Crystal record: RbRuTeO6 (P312)

This crystal was built from KRuTeO6 (P312) by replacing K by Rb.

Method
Our DFT code relaxed the cell in HSE06, with our DFT code's soft PAW datasets, plane waves to 420 eV, Gaussian smearing of 0.1 eV, and energies, forces and stresses corrected to twice the k-points along each axis by r2SCAN's change. A copy was also relaxed with r2SCAN (our DFT code) and the machine-learned potential SevenNet-0.

Computing times, on virtual CPUs of a shared AMD EPYC server
Method | k-points | One run
HSE06 (our DFT code) | 3×3×3 | 81 s on 1 CPU
r2SCAN (our DFT code) | 7×7×6 | 92 s on 1 CPU
SCAN (VASP) | 7×7×6 | not given
SCAN+rVV10 (VASP) | 7×7×6 | not given
HSEsol (our DFT code) | 3×3×3 | 76 s on 1 CPU
SevenNet-0 | n/a | under 1 s on 1 CPU
PBEsol+DMFT (w2dynamics) | 8×8×6 | not given
One run is the wall time to compute the 9-atom cell from scratch, at fixed geometry with those k-points, plus any analysis of its bands, orbitals and charges, which differs between methods. Semilocal runs correct the energies, forces and stresses of HSE06 (our DFT code) and HSEsol (our DFT code) for a coarse k-mesh, and a single run's time leaves them out. DMFT's k-points and times are for primitive cells, which can have fewer atoms, and one run covers its bands and all the iterations of its loop.

Spin-orbit coupling is left out of the properties listed below, though the crystal holds Te. The HSE06 k-mesh is coarse, which can put its gap about 0.05 eV off. Bulk RbRuTeO6 was computed with parallel spins. At its relaxed geometry under PBEsol, the lower of two antiparallel starts ends about 60 meV per magnetic atom lower, so the moment, gap and stability given are not the ground state's. That test may not hold for HSE06, which finds much larger moments.

Structure
The crystal is trigonal (P312). Its primitive cell in extended XYZ format, in Å:
9
Lattice="5.1785 0 0 -2.5892 4.4847 0 0 0 6.4134" pbc="T T T"
O 1.976 0.008 4.277
O 4.183 1.707 4.277
O 1.608 2.769 4.277
O 3.57 2.769 2.137
O 3.202 0.008 2.137
O 0.995 1.707 2.137
Rb 0 0 0
Ru 0 2.99 3.207
Te 2.589 1.495 3.207

Properties
Property | HSE06 | r2SCAN | SevenNet-0
Band gap (eV) | 1.72 | 0.51 | n/a
Formation energy (eV/atom) | −1.143 | −1.281 | −1.190
Spin moment per atom (μB) | 0.33 | 0.33 | n/a
Volume per atom (Å³) | 16.55 | 16.56 | 17.02
Bulk modulus (GPa) | 58 | 58 | 47

Local-orbital PBEsol in the program CP2K disagrees on the band gap, giving 0.00 eV. LDA in the program GPAW disagrees on the band gap, giving 0.00 eV. Dynamical mean-field theory (PBEsol+DMFT in w2dynamics; U = 4.8 eV and J = 0.62 eV on Ru d; a static U of 8 eV on O p and 2 eV on Te p) describes the paramagnet at 600 K. Such results depend on U and J, and a gap is typically 0.6 eV off. The paramagnet is an insulator, whose states are 50% Ru d just below the gap and 72% just above. It has a gap of about 1.0 eV and unscreened d moments of up to 2.4 μB.

Stability
At 0 K, PBEsol in our DFT code finds no imaginary vibration at the zone centre.